Trigonal Cd5SeTe4 from first principles

This crystal was built from Pb5SeTe4 (R-3m; itself made from PbTe by substitution) by replacing Pb by Cd.

r2SCAN: meta-GGA DFT (our DFT code), gave the structure
PBEsol: plane-wave DFT (our DFT code), relaxed for itself
SevenNet-0: machine-learned potential, relaxed for itself
MVS: meta-GGA DFT (VASP), at the r2SCAN geometry

Computing times, on virtual CPUs of a shared AMD EPYC server
Method | k-points | One run
r2SCAN (our DFT code) | 8×8×8 | 95 s on 2 CPUs
r2SCAN (VASP) | 8×8×8 | not given
PBEsol (our DFT code) | 8×8×8 | 1.9 min on 1 CPU
MVS (VASP) | 8×8×8 | not given
HSE06 (our DFT code) | 5×5×5 | 1.7 min on 8 CPUs
SevenNet-0 | n/a | under 1 s on 1 CPU
One run is the wall time to compute the 10-atom cell from scratch, at fixed geometry with those k-points, plus any analysis of its bands, orbitals and charges, which differs between methods.

A machine-learned potential finds that this structure, once disturbed, distorts and gains at least 71 meV per atom. MVS is the meta-GGA “made very simple”, a forerunner of SCAN. The density of states is a broadened average over interpolated bands, and can be 20% or more from the value at the Fermi level itself.

Property | Method and value
Formation energy (eV/atom) | r2SCAN gives −0.438, PBEsol gives −0.296, SevenNet-0 gives −0.341
Volume per atom (Å³) | r2SCAN gives 27.07, PBEsol gives 26.01, SevenNet-0 gives 27.90
Bulk modulus (GPa) | PBEsol gives 59
Density of states at E_F (states/eV per atom) | r2SCAN gives 0.33, PBEsol gives 0.36, MVS gives 0.15
Shear modulus (GPa) | PBEsol gives 23
Debye temperature from elasticity (K) | PBEsol gives 201

It has no band gap in r2SCAN, and the states at the Fermi level are mainly Te p.

At 0 K, PBEsol finds no imaginary vibration at the zone centre, though SevenNet-0 finds it unstable, with imaginary vibration at the zone centre (down to 34i cm⁻¹).

data_Cd5SeTe4
_symmetry_space_group_name_H-M 'R-3m'
_symmetry_Int_Tables_number 166
_cell_length_a 4.238
_cell_length_b 4.238
_cell_length_c 52.223
_cell_angle_alpha 90
_cell_angle_beta 90
_cell_angle_gamma 120
loop_
_atom_site_label
_atom_site_fract_x
_atom_site_fract_y
_atom_site_fract_z
Se1 0 0 0
Te1 0 0 0.2008
Te2 0 0 0.3976
Cd1 0 0 0.0981
Cd2 0 0 0.3033
Cd3 0 0 0.5